Crystal record: La2PtSe (P4/mmm)

The starting structure is a calculated one from the Alexandria database (agm003181910).

The geometry is from r2SCAN (our DFT code, 500 eV cutoff) under symmetry constraints. Values from the hybrid HSE06 (our DFT code), PBEsol (our DFT code) and the machine-learned potential MACE-MPA-0 follow a separate relaxation.

Computing times, on virtual CPUs of a shared AMD EPYC server
Method | k-points | One run
r2SCAN (our DFT code) | 9×9×6 | 28 s on 1 CPU
r2SCAN (GPAW) | 9×9×6 | not given
PBEsol (our DFT code) | 9×9×6 | 23 s on 1 CPU
r2SCAN+SOC (our DFT code) | 9×9×6 | 55 s on 1 CPU
mBEEF (VASP) | 9×9×6 | not given
HSE06 (our DFT code) | 7×7×5 | 46 s on 2 CPUs
MACE-MPA-0 | n/a | under 1 s on 1 CPU
One run is the wall time to compute the 4-atom cell from scratch, at fixed geometry with those k-points, plus any analysis of its bands, orbitals and charges, which differs between methods.

The Fermi velocity is from interpolated bands, which at times puts it 10 to 20% too low. HSE06 tends to make a metal's bands too wide and its moments too large, so a GGA is often nearer to measurement. The density of states is a broadened average over interpolated bands, and can be 20% or more from the value at the Fermi level itself.

The crystal is tetragonal, P4/mmm (No. 123), with a = 4.298 Å, c = 6.122 Å. Its sites are Se 1c (1/2, 1/2, 0); La 1a (0, 0, 0), 1d (1/2, 1/2, 1/2); Pt 1b (0, 0, 1/2).

At 0 K, PBEsol finds no imaginary vibration at the zone centre.

Property | r2SCAN | HSE06 | PBEsol | MACE-MPA-0
Formation energy (eV/atom) | −1.695 | −1.667 | −1.451 | −1.544
Volume per atom (Å³) | 28.28 | 28.18 | 27.11 | 28.26
Bulk modulus (GPa) | n/a | 73 | 78 | 65
Density of states at E_F (states/eV per atom) | 0.98 | 0.80 | 1.05 | n/a
Shear modulus (GPa) | n/a | n/a | 27 | 25
Debye temperature from elasticity (K) | n/a | n/a | 199 | 191
Highest phonon at Γ (cm⁻¹) | n/a | 178 | 174 | 133
Mean Fermi velocity (10⁵ m/s) | 4.1 | 4.7 | 3.8 | n/a

It has no band gap in r2SCAN. It has none in HSE06 either.